Computed properties of Sc6BCSn2 (Fm-3m)

This crystal was modelled from Sc3BSn (Pm-3m) by replacing 50% of the B by C in an ordered pattern.

Method
VASP relaxed the cell in r2SCAN, with PBE PAW potentials (B, C, Sc_sv, Sn_d), a 520 eV cutoff, Gaussian smearing of 0.1 eV. A copy was also relaxed with PBEsol (VASP).

Computing times, on virtual CPUs of a shared AMD EPYC server
Method | k-points | One run
r2SCAN (VASP) | 7×7×7 | 3 min on 2 CPUs
PBEsol (VASP) | 7×7×7 | 3.4 min on 1 CPU
LAK (VASP) | 7×7×7 | 5.1 min on 2 CPUs
rMS-RPBEl (VASP) | 7×7×7 | 2.2 min on 4 CPUs
One run is the wall time to compute the 10-atom cell from scratch, at fixed geometry with those k-points, plus any analysis of its bands, orbitals and charges, which differs between methods.

The formation energy's elemental references include diamond-cubic C. The thermal expansion is from quasi-harmonic theory to first order, for the perfect crystal. Against 74 measured crystals, r2SCAN's mean coefficient was typically 10% off, and one time in ten 30% or more. PBEsol's was no worse, at 9% and 21%. The phonons were computed in supercells, with k-meshes of their own and a smearing of 0.3 eV. The learned potential's expansion is only a rough guide: typically 10% off PBEsol's, and at times a third or more. A metal's electrons add a small part, which the learned potential leaves out. The heat capacity is that of harmonic phonons and any free electrons at the static lattice, with the work of expansion. Against 65 measured crystals, the heat capacity in r2SCAN or PBEsol was typically 1.5% off, and one time in ten 5% or more.

Structure
The crystal is cubic (Fm-3m). Its primitive cell in extended XYZ format, in Å:
10
Lattice="4.59 0 4.59 0 4.59 4.59 0 -4.59 4.59" pbc="T T T"
C 2.295 -2.295 6.885
B 2.295 2.295 6.885
Sc 0.025 -2.295 6.885
Sc 4.565 -2.295 6.885
Sc 2.295 -4.565 6.885
Sc 2.295 -0.025 6.885
Sc 2.295 -2.295 4.615
Sc 2.295 -2.295 9.155
Sn 0 0 0
Sn 0 0 4.59

Properties
Formation energy (eV/atom): r2SCAN gives −0.822, PBEsol gives −0.756
Volume per atom (Å³): r2SCAN gives 19.34, PBEsol gives 18.75
Mean linear thermal expansion coefficient at 300 K (10⁻⁶/K): r2SCAN gives 8.43, PBEsol gives 8.43
Heat capacity at constant pressure at 300 K (J/(K·mol of atoms)): r2SCAN gives 22.0, PBEsol gives 22.0

It has no band gap in r2SCAN, and the states at the Fermi level are mainly Sc d.

Stability
At 0 K, r2SCAN finds no imaginary vibration at the zone centre. Its r2SCAN energy of mixing from Sc3BSn and Sc3CSn in the Pm-3m structure is −7 meV/atom.